Ti3Zn2Ga (Cmmm)

The starting structure is a calculated one from the Alexandria database (agm005771307).

Our DFT code relaxed the cell in r2SCAN, with our DFT code's soft PAW datasets, plane waves to 500 eV, Gaussian smearing of 0.1 eV. That geometry also served for PBEsol+SOC (VASP). A copy was also relaxed with the hybrid HSE06 (our DFT code) and PBEsol (our DFT code).

Computing times, on virtual CPUs of a shared AMD EPYC server
Method | k-points | One run
r2SCAN (our DFT code) | 10×10×10 | 63 s on 1 CPU
PBEsol (our DFT code) | 10×10×10 | 41 s on 1 CPU
PBEsol+SOC (VASP) | 10×10×10 | not given
r2SCAN+D3(BJ) (our DFT code) | 10×10×10 | 60 s on 1 CPU
HSE06 (our DFT code) | 8×8×8 | 64 s on 6 CPUs
PBEsol+DMFT (w2dynamics) | 10×10×10 | not given
One run is the wall time to compute the 6-atom cell from scratch, at fixed geometry with those k-points, plus any analysis of its bands, orbitals and charges, which differs between methods. DMFT's k-points and times are for primitive cells, which can have fewer atoms, and one run covers its bands and all the iterations of its loop.

HSE06 tends to make a metal's bands too wide and its moments too large, so a GGA is often nearer to measurement. The density of states is a broadened average over interpolated bands, and can be 20% or more from the value at the Fermi level itself.

Property | Method and value
Formation energy (eV/atom) | r2SCAN gives −0.345, HSE06 gives −0.295, PBEsol gives −0.339
Volume per atom (Å³) | r2SCAN gives 15.27, HSE06 gives 15.43, PBEsol gives 14.91
Bulk modulus (GPa) | PBEsol gives 126
Density of states at E_F (states/eV per atom) | r2SCAN gives 0.86, HSE06 gives 0.65, PBEsol gives 0.92, PBEsol+SOC gives 0.94
Shear modulus (GPa) | PBEsol gives 54
Debye temperature from elasticity (K) | PBEsol gives 393
Highest phonon at Γ (cm⁻¹) | r2SCAN gives 278, HSE06 gives 280, PBEsol gives 276

It has no band gap in r2SCAN, and the states at the Fermi level are mainly Ti d. It has none in HSE06 either. Dynamical mean-field theory (PBEsol+DMFT in w2dynamics; U = 3.7 eV and J = 0.57 eV on Ti d) describes the paramagnet at 600 K. Such results depend on U and J. The paramagnet is a Fermi liquid. It has a mass enhancement of 1.4 and no large unscreened d moment.

At 0 K, r2SCAN finds no imaginary vibration at the zone centre.

data_Ti3Zn2Ga
_symmetry_space_group_name_H-M 'Cmmm'
_symmetry_Int_Tables_number 65
_cell_length_a 4.005
_cell_length_b 12.018
_cell_length_c 3.806
_cell_angle_alpha 90
_cell_angle_beta 90
_cell_angle_gamma 90
loop_
_atom_site_label
_atom_site_fract_x
_atom_site_fract_y
_atom_site_fract_z
Ti1 0 0 0
Ti2 0 0.3337 0
Zn1 0 0.1687 0.5
Ga1 0 0.5 0.5